Relaxed structures: WC

In WC, one W atom in 18 was replaced by La or Lu. All runs used one cell of 36 atoms, in which the atoms and the lattice relaxed.

La substituting for W in WC (P-6m2), 1 in 18, relaxed in r2SCAN:
{"group": "R3m", "cell": {"a": 8.849, "c": 17.139}, "sites": [["C", "9b", 0.2126, 0.4252, 0.7567], ["C", "9b", 0.2139, 0.4278, 0.5767], ["C", "9b", 0.2205, 0.1103, 0.5832], ["C", "9b", 0.2216, 0.1108, 0.4156], ["C", "9b", 0.2218, 0.4436, 0.4166], ["C", "9b", 0.222, 0.444, 0.918], ["La", "3a", 0, 0, 0.0012], ["W", "3a", 0, 0, 0.1701], ["W", "3a", 0, 0, 0.3332], ["W", "3a", 0, 0, 0.4993], ["W", "3a", 0, 0, 0.6665], ["W", "3a", 0, 0, 0.8309], ["W", "18c", 0.001, 0.3316, 0.4998], ["W", "18c", 0.0079, 0.3351, 0.3332]]}

La substituting for W in WC (P-6m2), 1 in 18, relaxed in PBEsol:
{"group": "R3m", "cell": {"a": 8.801, "c": 17.069}, "sites": [["C", "9b", 0.2127, 0.4254, 0.7561], ["C", "9b", 0.2138, 0.4275, 0.5774], ["C", "9b", 0.2204, 0.1102, 0.5831], ["C", "9b", 0.2215, 0.1108, 0.4157], ["C", "9b", 0.222, 0.4441, 0.4167], ["C", "9b", 0.2221, 0.4442, 0.9178], ["La", "3a", 0, 0, 0.0011], ["W", "3a", 0, 0, 0.1695], ["W", "3a", 0, 0, 0.3331], ["W", "3a", 0, 0, 0.4993], ["W", "3a", 0, 0, 0.6666], ["W", "3a", 0, 0, 0.8314], ["W", "18c", 0.0008, 0.3316, 0.4999], ["W", "18c", 0.0073, 0.3349, 0.3332]]}

La substituting for W in WC (P-6m2), 1 in 18, relaxed in HSE06:
{"group": "R3m", "cell": {"a": 8.807, "c": 17.08}, "sites": [["C", "9b", 0.2128, 0.4256, 0.7567], ["C", "9b", 0.2141, 0.4283, 0.5767], ["C", "9b", 0.2206, 0.1103, 0.5833], ["C", "9b", 0.2216, 0.4432, 0.4165], ["C", "9b", 0.2217, 0.1108, 0.4156], ["C", "9b", 0.2219, 0.4438, 0.9181], ["La", "3a", 0, 0, 0.0011], ["W", "3a", 0, 0, 0.17], ["W", "3a", 0, 0, 0.3332], ["W", "3a", 0, 0, 0.4994], ["W", "3a", 0, 0, 0.6665], ["W", "3a", 0, 0, 0.8308], ["W", "18c", 0.001, 0.3317, 0.4999], ["W", "18c", 0.0075, 0.3354, 0.3332]]}

Lu substituting for W in WC (P-6m2), 1 in 18, relaxed in r2SCAN:
{"group": "R3m", "cell": {"a": 8.797, "c": 17.063}, "sites": [["C", "9b", 0.2176, 0.4351, 0.7544], ["C", "9b", 0.2178, 0.4357, 0.5788], ["C", "9b", 0.2213, 0.1106, 0.4162], ["C", "9b", 0.2216, 0.4432, 0.4164], ["C", "9b", 0.222, 0.4439, 0.9172], ["C", "9b", 0.2221, 0.111, 0.5837], ["Lu", "3a", 0, 0, 0.0002], ["W", "3a", 0, 0, 0.1671], ["W", "3a", 0, 0, 0.3334], ["W", "3a", 0, 0, 0.5], ["W", "3a", 0, 0, 0.6666], ["W", "3a", 0, 0, 0.8327], ["W", "18c", 0.0003, 0.3347, 0.1667], ["W", "18c", 0.0029, 0.3345, 0.3333]]}

Lu substituting for W in WC (P-6m2), 1 in 18, relaxed in PBEsol:
{"group": "R3m", "cell": {"a": 8.751, "c": 17.009}, "sites": [["C", "9b", 0.2176, 0.4351, 0.7541], ["C", "9b", 0.2178, 0.4357, 0.5792], ["C", "9b", 0.2214, 0.1107, 0.4162], ["C", "9b", 0.2218, 0.4436, 0.4165], ["C", "9b", 0.2218, 0.1109, 0.5836], ["C", "9b", 0.222, 0.4439, 0.9171], ["Lu", "3a", 0, 0, 0.0002], ["W", "3a", 0, 0, 0.167], ["W", "3a", 0, 0, 0.3333], ["W", "3a", 0, 0, 0.5], ["W", "3a", 0, 0, 0.6666], ["W", "3a", 0, 0, 0.8328], ["W", "18c", 0.0003, 0.3346, 0.1667], ["W", "18c", 0.0027, 0.3345, 0.3333]]}

Lu substituting for W in WC (P-6m2), 1 in 18, relaxed in HSE06:
{"group": "R3m", "cell": {"a": 8.761, "c": 17.005}, "sites": [["C", "9b", 0.2174, 0.4348, 0.7546], ["C", "9b", 0.2177, 0.4353, 0.5785], ["C", "9b", 0.2211, 0.1106, 0.4163], ["C", "9b", 0.2213, 0.4426, 0.4163], ["C", "9b", 0.222, 0.444, 0.9171], ["C", "9b", 0.2221, 0.4442, 0.2506], ["Lu", "3a", 0, 0, 0.0001], ["W", "3a", 0, 0, 0.1671], ["W", "3a", 0, 0, 0.3334], ["W", "3a", 0, 0, 0.5], ["W", "3a", 0, 0, 0.6666], ["W", "3a", 0, 0, 0.8326], ["W", "18c", 0.0004, 0.3347, 0.1667], ["W", "18c", 0.0029, 0.3347, 0.3333]]}
